Trigonal Tl6Al5GaS3Se9 from first principles

Tl6Al5GaS3Se9 was built from In2Ga2SSe3 (P3m1; itself made from GaSe by substitution) by replacing In by Tl, then replacing 83.3% of the Ga by Al in an ordered pattern.

Structure relaxed by PBE+D3(BJ) in our DFT code. Also run on that structure: the hybrid HSE06@PBE (GPAW). Relaxed separately: r2SCAN+D3(BJ) (our DFT code).

Computing times, on virtual CPUs of a shared Intel Xeon (Granite Rapids) server
Method | k-points | One run
PBE+D3(BJ) (our DFT code) | 4×4×1 | 2.4 min on 1 CPU
r2SCAN+D3(BJ) (our DFT code) | 4×4×1 | 48 s on 2 CPUs
HSE06@PBE (GPAW) | 2×2×1 | not given
One run is the wall time to compute the 24-atom cell from scratch, at fixed geometry with those k-points, plus any analysis of its bands, orbitals and charges, which differs between methods.

Spin-orbit coupling is left out of the properties listed below, though the crystal holds Tl. The formation energy's elemental references include the S8 molecule.

data_Tl6Al5GaS3Se9
_symmetry_space_group_name_H-M 'P31m'
_symmetry_Int_Tables_number 157
_cell_length_a 6.711
_cell_length_b 6.711
_cell_length_c 16.477
_cell_angle_alpha 90
_cell_angle_beta 90
_cell_angle_gamma 120
loop_
_atom_site_label
_atom_site_fract_x
_atom_site_fract_y
_atom_site_fract_z
S1 0.3333 0.6667 0.4064
S2 0 0 0.4072
Al1 0 0.3327 0.1666
Al2 0.3333 0.6667 0.841
Ga1 0 0 0.8242
Se1 0 0.3483 0.5861
Se2 0.3333 0.6667 0.1003
Se3 0 0 0.0998
Se4 0 0.3315 0.9032
Tl1 0.3333 0.6667 0.6817
Tl2 0 0 0.6618
Tl3 0 0.3327 0.3269

Property | PBE+D3(BJ) | HSE06@PBE | r2SCAN+D3(BJ)
Band gap (eV) | 0.48 | 1.23 | 0.93
Formation energy (eV/atom) | −0.373 | n/a | −0.506
Volume per atom (Å³) | 26.78 | n/a | 26.91
Harmonic-mean electron mass (m_e) | 0.099 | n/a | n/a
Harmonic-mean hole mass (m_e) | 0.61 | n/a | n/a

In PBE+D3(BJ) the gap is direct in this ordered cell; the valence edge is mainly Se p.